Relaxed structures from a DFT study of C on Nb's site in LiNbO3 (R3c)

They can include metastable forms and reference structures, such as a clean host or a free molecule. Learned potentials proposed many of the starting structures, and made any amorphous part.

A periodic cell (CLi16Nb15O48, charge -1), relaxed in r2SCAN:
80
Lattice="-5.1376 -8.8986 0 -10.2753 0 0 -5.1376 -2.9662 -9.2559" pbc="T T T"
Li -5.139 -2.971 -8.839
Nb -18.038 -10.37 -8.559
Nb -12.829 -10.431 -8.558
Nb -15.372 -5.893 -8.556
Nb -10.273 -5.929 -8.55
O -9.377 -10.428 -7.785
O -14.622 -4.462 -7.788
O -6.828 -2.906 -7.789
O -14.565 -10.558 -7.695
O -12.149 -8.867 -7.658
O -17.273 -8.805 -7.692
O -14.406 -7.337 -7.689
O -9.281 -7.28 -7.66
O -11.942 -6.13 -7.668
O -6.798 -6.09 -7.659
O -9.606 -4.396 -7.663
O -11.877 -2.842 -7.662
Li -15.415 -8.903 -6.986
Li -10.29 -9.012 -6.931
Li -12.923 -4.394 -6.947
Li -7.598 -4.407 -6.928
Nb -12.873 -7.45 -6.289
Nb -7.666 -7.422 -6.294
Nb -10.293 -2.926 -6.289
O -16.122 -10.311 -5.369
O -13.838 -8.809 -5.368
O -8.698 -8.758 -5.37
O -11.178 -7.719 -5.389
O -16.287 -7.582 -5.364
O -13.515 -5.888 -5.375
O -8.277 -5.813 -5.395
O -11.373 -4.265 -5.399
O -8.617 -3.15 -5.369
O -5.867 -4.044 -5.236
O -3.836 -3.055 -5.24
C -5.14 -2.965 -5.248
O -5.71 -1.792 -5.238
Li -10.281 -5.931 -4.677
Li -7.667 -1.529 -4.65
Li -5.12 -5.874 -4.65
Li -2.626 -1.493 -4.649
Nb -15.413 -8.897 -3.933
Nb -10.233 -8.871 -3.926
Nb -12.844 -4.491 -3.93
Nb -7.749 -4.429 -3.925
O -11.936 -9.109 -3.095
O -6.818 -9.074 -3.061
O -14.72 -7.362 -3.059
O -9.57 -7.339 -3.084
O -11.849 -5.833 -3.085
O -6.696 -5.783 -3.094
O -9.407 -4.611 -3.083
O -12.196 -2.906 -3.097
O -9.293 -1.368 -3.055
O -4.241 -4.637 -3.039
O -7.03 -2.911 -3.034
O -4.149 -1.354 -3.032
Li -12.83 -7.441 -2.302
Li -7.688 -7.391 -2.302
Li -10.308 -2.961 -2.301
Li -5.138 -2.971 -2.249
Nb -10.276 -5.932 -1.586
Nb -5.129 -5.942 -1.617
Nb -7.718 -1.487 -1.62
Nb -2.568 -1.468 -1.616
O -13.507 -8.832 -0.756
O -8.436 -8.823 -0.796
O -11.245 -7.32 -0.779
O -6.149 -7.285 -0.761
O -13.701 -6.084 -0.794
O -8.589 -6.078 -0.777
O -10.992 -4.397 -0.775
O -8.692 -2.889 -0.793
O -11.173 -1.684 -0.757
O -5.811 -4.396 -0.737
O -3.563 -2.839 -0.737
O -6.04 -1.669 -0.73
Li -10.308 -8.891 -0.013
Li -7.692 -4.475 -0.015
Li -12.824 -4.429 -0.019

A periodic cell (CLi16Nb15O48, charge +1), relaxed in r2SCAN:
80
Lattice="-5.1376 -8.8986 0 -10.2753 0 0 -5.1376 -2.9662 -9.2559" pbc="T T T"
Li -12.812 -7.432 -9.238
Li -7.73 -7.402 -9.226
Li -10.22 -3.026 -9.236
Li -5.177 -3.09 -9.049
Nb -17.879 -10.405 -8.571
Nb -15.394 -5.957 -8.583
Nb -10.27 -5.943 -8.554
Nb -12.809 -10.45 -8.521
O -14.628 -4.502 -7.91
O -6.759 -2.916 -7.785
O -14.54 -10.607 -7.667
O -14.414 -7.351 -7.665
O -11.952 -6.146 -7.685
O -6.824 -6.117 -7.676
O -9.618 -4.402 -7.651
O -17.275 -8.858 -7.644
O -12.147 -8.868 -7.62
O -9.279 -7.287 -7.646
O -11.913 -2.873 -7.585
O -9.305 -10.576 -7.338
Li -12.938 -4.503 -7.027
Li -7.654 -4.439 -7.019
Li -15.383 -8.93 -6.925
Li -10.294 -8.884 -6.862
Nb -12.867 -7.438 -6.289
Nb -7.651 -7.395 -6.262
O -4.151 -2.646 -6.25
Nb -10.259 -2.956 -6.226
C -5.408 -2.685 -5.617
O -11.098 -10.461 -5.391
O -16.086 -10.321 -5.353
O -13.497 -5.789 -5.402
O -8.242 -5.78 -5.377
O -13.838 -8.761 -5.338
O -8.717 -8.707 -5.346
O -16.275 -7.568 -5.342
O -11.182 -7.644 -5.347
O -11.297 -4.318 -5.327
O -5.774 -3.835 -5.263
O -8.581 -3.15 -5.331
Li -10.189 -5.961 -4.775
Li -7.663 -10.242 -4.566
Li -15.355 -5.836 -4.644
Li -7.768 -1.467 -4.552
Nb -15.401 -8.87 -3.909
Nb -10.262 -8.831 -3.893
Nb -12.744 -4.637 -3.859
Nb -7.765 -4.407 -3.879
O -12.229 -2.939 -3.169
O -4.16 -1.405 -3.155
O -6.825 -9.086 -3.078
O -6.663 -5.755 -3.107
O -4.191 -4.658 -3.054
O -11.932 -9.095 -3.029
O -14.7 -7.356 -3.012
O -9.553 -7.356 -3.008
O -11.852 -5.97 -2.964
O -9.411 -4.645 -3.031
O -7.027 -2.89 -3.018
O -9.278 -1.346 -3.04
Li -12.874 -7.533 -2.263
Li -7.657 -7.43 -2.297
Li -5.129 -2.995 -2.328
Li -10.322 -2.933 -2.332
Nb -2.599 -1.502 -1.652
Nb -5.148 -5.943 -1.6
Nb -7.727 -1.513 -1.573
Nb -10.222 -5.956 -1.536
O -8.406 -8.855 -0.787
O -6.151 -7.296 -0.752
O -11.024 -4.46 -0.767
O -8.704 -2.942 -0.822
O -3.596 -2.859 -0.759
O -11.203 -1.748 -0.818
O -13.528 -8.837 -0.688
O -8.564 -6.086 -0.722
O -5.821 -4.397 -0.74
O -6.05 -1.658 -0.699
O -11.224 -7.35 -0.637
O -13.801 -6.161 -0.587

A periodic cell (CLi16Nb15O48, charge +1, atomic moments summing to 1.6 μB), relaxed in r2SCAN:
80
Lattice="-5.1376 -8.8986 0 -10.2753 0 0 -5.1376 -2.9662 -9.2559" pbc="T T T"
Li -12.816 -7.424 -9.203
Li -5.145 -2.974 -9.047
Nb -17.829 -10.325 -8.629
Nb -15.465 -6.066 -8.628
Nb -12.819 -10.455 -8.535
Nb -10.275 -5.921 -8.539
O -9.431 -10.298 -7.992
O -14.488 -4.453 -7.998
O -6.75 -2.896 -7.79
O -14.574 -10.599 -7.692
O -12.182 -8.862 -7.654
O -17.234 -8.783 -7.693
O -14.449 -7.348 -7.675
O -9.245 -7.259 -7.651
O -11.942 -6.149 -7.657
O -6.762 -6.029 -7.6
O -9.62 -4.389 -7.639
O -11.946 -2.816 -7.613
Li -10.303 -8.914 -6.961
Li -15.391 -8.929 -6.911
Li -12.854 -4.48 -6.944
Li -7.623 -4.365 -6.936
Nb -12.867 -7.46 -6.263
Nb -7.692 -7.415 -6.232
Nb -10.268 -2.934 -6.241
O -16.111 -10.317 -5.359
O -13.848 -8.805 -5.351
O -8.708 -8.789 -5.375
O -11.182 -7.714 -5.374
O -13.53 -5.877 -5.397
O -8.297 -5.824 -5.36
O -11.366 -4.272 -5.386
O -16.305 -7.585 -5.342
O -8.594 -3.146 -5.341
O -3.858 -3.061 -5.283
C -5.153 -2.963 -5.266
O -5.88 -4.039 -5.233
O -5.716 -1.79 -5.249
Li -10.308 -5.937 -4.709
Li -5.126 -5.883 -4.668
Li -7.66 -1.505 -4.665
Li -2.615 -1.523 -4.659
Nb -15.415 -8.9 -3.903
Nb -10.232 -8.899 -3.931
Nb -12.866 -4.502 -3.929
Nb -7.738 -4.402 -3.909
O -11.937 -9.129 -3.093
O -6.831 -9.09 -3.056
O -9.575 -7.348 -3.073
O -11.87 -5.836 -3.065
O -6.703 -5.783 -3.079
O -9.411 -4.588 -3.056
O -12.223 -2.913 -3.105
O -14.731 -7.366 -3.034
O -4.244 -4.656 -3.013
O -7.032 -2.923 -2.983
O -9.295 -1.368 -3.021
O -4.167 -1.367 -3.027
Li -12.855 -7.451 -2.359
Li -10.35 -2.92 -2.354
Li -7.692 -7.435 -2.309
Li -5.126 -2.983 -2.231
Nb -10.22 -5.928 -1.663
Nb -5.197 -5.939 -1.617
Nb -2.58 -1.476 -1.616
Nb -7.698 -1.442 -1.606
O -13.464 -8.78 -0.786
O -8.431 -8.823 -0.784
O -11.235 -7.309 -0.773
O -6.206 -7.296 -0.786
O -8.616 -6.06 -0.762
O -11.004 -4.403 -0.77
O -11.196 -1.718 -0.762
O -13.773 -6.111 -0.683
O -5.831 -4.4 -0.715
O -8.692 -2.819 -0.67
O -3.586 -2.843 -0.73
O -6.037 -1.647 -0.7
Li -2.659 -4.445 -0.027
Li -5.086 -0.022 -0.014

A periodic cell (CLi16Nb15O48, charge +3), relaxed in r2SCAN:
80
Lattice="-5.1376 -8.8986 0 -10.2753 0 0 -5.1376 -2.9662 -9.2559" pbc="T T T"
Li -7.745 -7.431 -9.187
Li -12.79 -7.339 -9.194
Li -10.182 -3.041 -9.198
Nb -17.763 -10.361 -8.674
Nb -15.431 -5.958 -8.574
Nb -12.838 -10.329 -8.514
Nb -10.235 -5.942 -8.532
O -14.483 -4.244 -7.902
O -9.312 -10.84 -7.73
O -17.286 -8.838 -7.651
O -11.838 -2.842 -7.658
O -14.487 -10.557 -7.63
O -12.143 -8.859 -7.595
O -9.248 -7.311 -7.644
O -14.4 -7.234 -7.636
O -11.917 -6.164 -7.649
O -6.756 -6.084 -7.607
O -9.617 -4.405 -7.6
O -6.792 -2.82 -7.267
Li -12.721 -4.498 -7.001
O -14.468 -3.133 -6.96
Li -10.246 -9.07 -6.904
Li -15.384 -8.855 -6.865
Li -7.769 -4.555 -6.917
Nb -7.712 -7.457 -6.211
Nb -12.829 -7.377 -6.202
Nb -10.316 -2.922 -6.197
C -6.27 -2.796 -6.03
O -11.109 -10.594 -5.487
O -8.751 -8.851 -5.381
O -13.516 -5.773 -5.361
O -6.231 -3.964 -5.437
O -16.122 -10.277 -5.343
O -13.85 -8.725 -5.341
O -16.323 -7.567 -5.325
O -11.166 -7.629 -5.301
O -8.343 -5.863 -5.345
O -11.398 -4.269 -5.334
O -8.716 -3.13 -5.229
Li -10.23 -5.91 -4.783
Li -5.112 -5.847 -4.637
Li -12.94 -10.31 -4.505
Li -7.627 -10.248 -4.477
Nb -15.4 -8.86 -3.896
Nb -10.207 -8.861 -3.876
Nb -7.73 -4.436 -3.891
Nb -12.768 -4.596 -3.808
O -11.904 -9.147 -3.103
O -6.689 -5.782 -3.06
O -4.235 -4.626 -3.064
O -12.202 -2.929 -3.098
O -4.114 -1.386 -3.053
O -6.806 -9.087 -3.016
O -9.527 -7.391 -2.958
O -14.717 -7.333 -3.005
O -9.419 -4.642 -2.999
O -7.032 -2.93 -3
O -9.262 -1.314 -3.022
O -11.846 -5.919 -2.907
Li -12.86 -7.559 -2.375
Li -5.121 -2.987 -2.355
Li -10.279 -2.872 -2.369
Li -7.611 -7.447 -2.299
Nb -10.171 -5.893 -1.572
Nb -5.131 -5.927 -1.578
Nb -7.643 -1.514 -1.59
Nb -2.573 -1.503 -1.59
O -13.403 -8.782 -0.826
O -11.144 -1.704 -0.758
O -11.116 -7.33 -0.687
O -6.109 -7.303 -0.66
O -5.811 -4.396 -0.717
O -3.532 -2.869 -0.696
O -8.684 -2.823 -0.695
O -5.981 -1.67 -0.696
O -8.303 -8.871 -0.624
O -13.759 -6.124 -0.624
O -8.541 -6.083 -0.636
O -10.943 -4.419 -0.632
Li -15.282 -8.921 -0.236

A periodic cell (CLi16Nb15O48, atomic moments summing to 0.8 μB), relaxed in r2SCAN:
80
Lattice="-5.1376 -8.8986 0 -10.2753 0 0 -5.1376 -2.9662 -9.2559" pbc="T T T"
Li -12.859 -7.432 -9.236
Li -7.71 -7.363 -9.236
Li -5.156 -2.957 -8.937
Nb -17.839 -10.363 -8.632
Nb -15.366 -5.863 -8.551
Nb -12.857 -10.437 -8.547
Nb -10.286 -5.924 -8.543
O -9.424 -10.275 -8.016
O -14.642 -4.41 -7.79
O -6.818 -2.886 -7.782
O -14.603 -10.58 -7.699
O -12.18 -8.859 -7.666
O -17.235 -8.828 -7.682
O -14.412 -7.312 -7.68
O -9.27 -7.267 -7.657
O -11.949 -6.116 -7.653
O -6.798 -6.101 -7.66
O -9.624 -4.386 -7.65
O -11.951 -2.848 -7.608
Li -15.388 -8.895 -6.952
Li -10.294 -8.916 -6.954
Li -7.607 -4.41 -6.967
Li -12.936 -4.446 -6.934
Nb -12.883 -7.452 -6.279
Nb -7.66 -7.4 -6.279
Nb -10.272 -2.94 -6.247
O -16.12 -10.323 -5.359
O -13.849 -8.808 -5.363
O -8.696 -8.768 -5.394
O -11.18 -7.724 -5.394
O -13.518 -5.882 -5.366
O -8.276 -5.807 -5.386
O -11.362 -4.272 -5.373
O -16.289 -7.583 -5.348
O -8.599 -3.139 -5.348
O -5.693 -1.798 -5.264
O -5.862 -4.05 -5.223
O -3.831 -3.071 -5.235
C -5.134 -2.977 -5.248
Li -10.296 -5.959 -4.681
Li -15.389 -5.884 -4.671
Li -7.647 -1.508 -4.653
Li -2.619 -1.496 -4.657
Nb -15.413 -8.9 -3.915
Nb -10.225 -8.883 -3.938
Nb -12.854 -4.496 -3.912
Nb -7.741 -4.415 -3.925
O -11.93 -9.136 -3.111
O -6.821 -9.082 -3.059
O -9.582 -7.346 -3.086
O -11.865 -5.85 -3.07
O -6.7 -5.793 -3.089
O -9.409 -4.61 -3.074
O -12.196 -2.917 -3.084
O -14.72 -7.373 -3.027
O -4.232 -4.654 -2.992
O -7.011 -2.93 -3.023
O -9.288 -1.376 -3.047
O -4.143 -1.359 -3.036
Li -12.83 -7.486 -2.366
Li -7.719 -7.425 -2.308
Li -10.309 -2.941 -2.297
Li -5.123 -2.964 -2.236
Nb -10.264 -5.888 -1.615
Nb -5.208 -5.943 -1.625
Nb -7.716 -1.495 -1.621
Nb -2.574 -1.48 -1.617
O -13.473 -8.835 -0.764
O -8.437 -8.83 -0.792
O -11.257 -7.324 -0.787
O -6.206 -7.3 -0.786
O -8.615 -6.075 -0.772
O -11.003 -4.405 -0.769
O -8.7 -2.891 -0.784
O -11.175 -1.682 -0.754
O -13.772 -6.103 -0.683
O -5.84 -4.409 -0.712
O -3.574 -2.838 -0.728
O -6.034 -1.676 -0.727
Li -5.105 -0.033 -0.057

A periodic cell (CLi16Nb15O48, charge +2, atomic moments summing to 0.8 μB), relaxed in r2SCAN:
80
Lattice="-5.1376 -8.8986 0 -10.2753 0 0 -5.1376 -2.9662 -9.2559" pbc="T T T"
Li -12.806 -7.358 -9.219
Li -7.726 -7.38 -9.209
Li -10.161 -3.072 -9.221
Li -15.321 -3.096 -9.131
Nb -17.694 -10.363 -8.729
Nb -12.843 -10.294 -8.561
Nb -15.382 -5.931 -8.539
Nb -10.267 -5.946 -8.528
O -14.689 -4.457 -7.815
O -17.258 -8.869 -7.656
O -14.389 -7.34 -7.671
O -9.287 -7.328 -7.664
O -6.832 -6.153 -7.673
O -11.95 -6.117 -7.658
O -11.747 -2.865 -7.744
O -14.44 -10.576 -7.624
O -12.132 -8.833 -7.635
O -9.575 -4.424 -7.621
O -9.048 -10.67 -7.308
O -6.662 -2.775 -7.338
Li -7.695 -4.554 -6.984
Li -12.938 -4.353 -7.012
Li -10.26 -8.953 -6.877
Li -15.372 -8.887 -6.873
Nb -7.687 -7.419 -6.263
Nb -12.876 -7.373 -6.241
Nb -10.326 -2.966 -6.218
O -13.873 -2.499 -6.242
C -6.278 -2.738 -6.056
O -11.214 -10.527 -5.485
O -6.22 -3.902 -5.469
O -16.124 -10.302 -5.371
O -8.769 -8.755 -5.376
O -13.543 -5.782 -5.36
O -8.317 -5.838 -5.367
O -13.863 -8.726 -5.338
O -16.319 -7.576 -5.333
O -11.206 -7.639 -5.33
O -11.386 -4.301 -5.347
O -8.71 -3.125 -5.252
Li -10.214 -5.961 -4.781
Li -7.725 -10.295 -4.608
Li -15.361 -5.932 -4.576
Li -12.976 -10.305 -4.497
Nb -15.438 -8.889 -3.915
Nb -10.248 -8.874 -3.906
Nb -7.709 -4.426 -3.92
Nb -12.778 -4.61 -3.829
O -11.942 -9.133 -3.06
O -6.843 -9.093 -3.052
O -6.681 -5.781 -3.061
O -9.408 -4.657 -3.051
O -4.229 -4.647 -3.056
O -12.215 -2.939 -3.128
O -4.152 -1.394 -3.089
O -9.547 -7.401 -3.021
O -14.745 -7.344 -3.03
O -11.85 -5.95 -2.954
O -7.044 -2.925 -3.001
O -9.283 -1.325 -3.028
Li -12.9 -7.554 -2.405
Li -7.665 -7.46 -2.369
Li -5.128 -2.995 -2.339
Li -10.281 -2.911 -2.337
Nb -5.132 -5.963 -1.565
Nb -10.172 -5.877 -1.622
Nb -7.697 -1.513 -1.578
Nb -2.574 -1.517 -1.621
O -8.711 -2.905 -0.787
O -11.174 -1.757 -0.783
O -13.492 -8.825 -0.703
O -11.078 -7.377 -0.732
O -13.719 -6.146 -0.661
O -8.51 -6.103 -0.695
O -11 -4.49 -0.739
O -5.812 -4.428 -0.719
O -3.582 -2.857 -0.734
O -6.029 -1.686 -0.702
O -8.285 -8.87 -0.65
O -6.031 -7.347 -0.604

A periodic cell (CLi16Nb15O48, charge +3), relaxed in r2SCAN:
80
Lattice="-5.1376 -8.8986 0 -10.2753 0 0 -5.1376 -2.9662 -9.2559" pbc="T T T"
Li -12.806 -7.392 -9.183
Li -7.789 -7.445 -9.209
Li -10.155 -3.06 -9.23
Nb -15.492 -6.12 -8.698
Nb -10.28 -5.954 -8.573
Nb -17.913 -10.355 -8.531
Nb -12.781 -10.403 -8.492
O -11.962 -6.168 -7.678
O -6.823 -6.07 -7.711
O -9.727 -4.363 -7.661
O -14.446 -10.638 -7.639
O -12.176 -8.89 -7.59
O -17.229 -8.815 -7.649
O -14.412 -7.256 -7.638
O -9.244 -7.231 -7.635
O -15.022 -4.28 -7.594
O -9.418 -10.33 -7.49
O -6.631 -3.057 -7.492
O -12.049 -2.836 -7.48
Li -12.97 -4.532 -7.04
Li -15.331 -8.932 -6.891
Li -10.327 -8.688 -6.923
Li -7.977 -4.578 -6.908
C -5.761 -3.84 -6.858
Nb -12.847 -7.364 -6.197
Nb -7.599 -7.403 -6.223
Nb -10.326 -2.975 -6.188
O -4.419 -2.011 -6.151
O -5.986 -4.257 -5.695
O -10.642 -10.218 -5.541
O -16.072 -10.289 -5.357
O -8.298 -5.805 -5.367
O -13.506 -5.741 -5.371
O -13.801 -8.763 -5.346
O -11.17 -7.573 -5.331
O -16.217 -7.535 -5.333
O -11.311 -4.323 -5.263
O -8.641 -3.187 -5.324
O -8.59 -8.638 -5.239
Li -10.179 -5.971 -4.775
Li -5.105 -5.808 -4.681
Li -7.711 -1.545 -4.645
Li -7.613 -10.235 -4.539
Nb -15.357 -8.873 -3.902
Nb -10.222 -8.905 -3.921
Nb -7.764 -4.445 -3.891
Nb -12.752 -4.627 -3.786
O -11.908 -9.106 -3.092
O -6.668 -5.785 -3.078
O -4.225 -4.637 -3.053
O -12.206 -2.939 -3.121
O -6.992 -2.901 -3.094
O -4.106 -1.369 -3.061
O -6.763 -9.107 -3.039
O -14.684 -7.362 -2.982
O -9.527 -7.34 -2.987
O -9.239 -1.358 -3.032
O -11.855 -5.95 -2.874
O -9.357 -4.626 -2.937
Li -7.598 -7.472 -2.358
Li -5.123 -2.982 -2.371
Li -10.305 -2.908 -2.422
Li -12.877 -7.533 -2.255
Nb -10.163 -6.081 -1.564
Nb -5.151 -5.949 -1.6
Nb -7.671 -1.498 -1.614
Nb -2.561 -1.516 -1.611
O -11.125 -1.735 -0.804
O -5.992 -1.672 -0.758
O -8.308 -8.886 -0.668
O -13.444 -8.829 -0.694
O -6.11 -7.329 -0.678
O -10.97 -4.479 -0.717
O -5.828 -4.415 -0.715
O -3.551 -2.868 -0.724
O -11.168 -7.338 -0.568
O -13.781 -6.159 -0.622
O -8.542 -6.165 -0.593
O -8.666 -2.791 -0.626
Li -10.21 -0.098 -0.107

A periodic cell (CLi38Nb37O114, charge -1), relaxed in r2SCAN:
190
Lattice="7.7065 10.3818 4.6279 12.8441 -1.4831 -4.6279 -5.1376 11.8649 -4.6279" pbc="T T T"
Li 7.705 10.379 -8.825
O 8.486 8.886 -7.767
O 6.023 10.453 -7.767
O 8.61 11.801 -7.766
Li 5.235 8.941 -6.942
Li 10.192 8.956 -6.947
Li 7.695 13.24 -6.943
Nb 10.257 5.942 -6.249
Nb 2.588 10.39 -6.25
Nb 10.274 14.807 -6.249
O 12.168 3.032 -5.366
O 9.301 4.567 -5.354
O 6.854 5.773 -5.363
O 11.944 5.761 -5.366
O 4.572 7.545 -5.365
O 9.579 7.492 -5.352
O 1.586 9.021 -5.365
O 11.73 9.084 -5.365
O -0.889 10.192 -5.365
O 4.268 10.204 -5.352
O 1.874 11.906 -5.354
O 12.123 11.947 -5.363
O 4.142 13.422 -5.363
O 9.271 13.447 -5.352
O 6.817 14.515 -5.364
O 11.943 14.669 -5.354
O 9.589 16.36 -5.366
O 11.839 17.919 -5.366
O 6.978 9.308 -5.202
O 9 10.288 -5.2
C 7.706 10.381 -5.218
O 7.14 11.549 -5.202
Li 10.283 2.943 -4.628
Li 2.597 7.428 -4.641
Li 12.817 7.433 -4.64
Li 7.722 7.474 -4.629
Li 5.18 11.821 -4.631
Li 10.217 11.848 -4.63
Li -0.025 11.869 -4.628
Li 7.704 16.282 -4.64
Li 12.859 16.332 -4.628
Nb 10.282 -0.058 -3.917
Nb 7.719 4.446 -3.925
Nb 12.827 4.441 -3.925
Nb 0.003 8.915 -3.925
Nb 5.11 8.929 -3.898
Nb 10.26 8.858 -3.899
Nb 2.56 13.336 -3.925
Nb -2.623 13.367 -3.916
Nb 7.747 13.354 -3.897
Nb 12.838 13.358 -3.925
Nb 10.288 17.784 -3.925
Nb 15.457 17.831 -3.916
O 8.554 -0.187 -3.055
O 5.826 1.54 -3.066
O 3.58 3.104 -3.069
O 6.043 4.283 -3.066
O 3.263 6.024 -3.063
O 1.001 7.543 -3.05
O 6.152 7.558 -3.076
O 13.699 8.711 -3.063
O 10.927 10.445 -3.076
O 16.071 10.445 -3.069
O 13.818 11.99 -3.066
O 6.039 13.138 -3.076
O 16.301 13.172 -3.066
O -1.87 14.929 -3.055
O 3.257 14.869 -3.066
O 0.991 16.429 -3.066
O 6.155 16.406 -3.063
O 16.434 16.399 -3.055
O 3.466 17.592 -3.069
O 8.601 17.605 -3.05
O 10.961 1.528 -3.033
O 8.698 3.069 -3.046
O 13.823 3.093 -3.037
O 11.168 4.257 -3.035
O 8.4 5.981 -3.034
O 13.516 5.992 -3.05
O 11.231 7.521 -3.03
O -1.664 8.727 -3.037
O 8.598 8.718 -2.993
O 3.466 8.757 -3.03
O 0.673 10.443 -3.035
O 5.82 10.439 -2.993
O -1.587 11.987 -3.033
O 3.549 11.979 -3.034
O 8.699 11.985 -2.992
O 0.877 13.177 -3.046
O 11.168 13.18 -3.034
O 8.42 14.864 -3.029
O 13.542 14.895 -3.045
O 11.278 16.441 -3.035
O 13.744 17.625 -3.033
O 10.958 19.321 -3.037
Li 7.694 1.466 -2.321
Li -0.003 5.934 -2.306
Li 5.144 5.941 -2.321
Li 10.271 5.894 -2.282
Li 15.411 5.926 -2.306
Li 2.539 10.403 -2.281
Li 12.832 10.381 -2.321
Li -0.009 14.848 -2.322
Li 5.143 14.819 -2.321
Li 10.31 14.844 -2.282
Li 15.433 14.827 -2.321
Li 7.711 19.279 -2.306
Li 7.706 10.38 -2.226
Nb 10.271 2.901 -1.633
Nb 0.004 2.956 -1.606
Nb 5.142 2.964 -1.612
Nb 2.553 7.403 -1.602
Nb 7.705 7.411 -1.602
Nb 12.861 7.406 -1.602
Nb 17.986 7.422 -1.606
Nb -0.053 11.899 -1.633
Nb 5.135 11.866 -1.601
Nb 10.279 11.864 -1.601
Nb 15.411 11.868 -1.612
Nb 2.566 16.309 -1.612
Nb 7.705 16.331 -1.602
Nb 12.901 16.34 -1.633
Nb 5.128 20.762 -1.606
O 4.175 1.603 -0.771
O 1.711 2.813 -0.788
O 17.258 8.972 -0.789
O 17.073 11.712 -0.771
O 1.87 17.828 -0.772
O 4.15 19.356 -0.789
O 1.909 0.053 -0.738
O 6.831 2.782 -0.748
O 4.453 4.518 -0.748
O 9.631 4.464 -0.737
O 1.584 6.044 -0.727
O 6.706 6.045 -0.745
O 11.861 6.036 -0.742
O 4.241 7.248 -0.745
O 9.38 7.213 -0.726
O 14.522 7.247 -0.727
O 12.152 8.946 -0.745
O 1.866 8.954 -0.742
O 7.022 8.951 -0.718
O 4.125 10.514 -0.726
O 9.287 10.503 -0.718
O 14.409 10.494 -0.748
O 19.548 10.523 -0.738
O 1.62 11.672 -0.737
O 6.81 11.689 -0.717
O 11.961 11.683 -0.744
O 4.452 13.414 -0.744
O 9.613 13.415 -0.726
O 14.726 13.422 -0.748
O 1.562 14.939 -0.747
O 6.725 14.947 -0.745
O 11.868 15.007 -0.736
O 4.256 16.13 -0.748
O 9.391 16.152 -0.741
O 7.012 17.851 -0.727
O 1.662 20.566 -0.737
Li 2.582 4.442 0.006
Li 7.721 4.437 -0.006
Li 5.126 8.903 0.017
Li 10.276 8.885 0.016
Li 15.411 8.912 0.005
Li 2.551 13.339 -0.006
Li 7.717 13.355 0.017
Li 12.846 13.366 -0.005
Li 5.126 17.788 0.006
Nb 5.129 5.927 0.7
Nb 10.287 5.913 0.7
Nb 2.547 10.378 0.7
Nb 7.706 10.38 0.723
Nb 12.85 10.375 0.7
Nb 5.137 14.838 0.7
Nb 10.284 14.849 0.7
O 3.455 5.762 1.58
O 5.811 7.475 1.568
O 10.968 7.451 1.567
O 3.538 9.019 1.567
O 8.698 9.007 1.578
O 13.831 9.008 1.58
O 6.02 10.208 1.578
O 11.169 10.192 1.567
O 8.399 11.926 1.578
O 6.138 13.475 1.567
O 8.611 14.67 1.567
O 5.832 16.37 1.58
Li 7.703 7.395 2.321
Li 5.122 11.877 2.321
Li 10.294 11.871 2.322
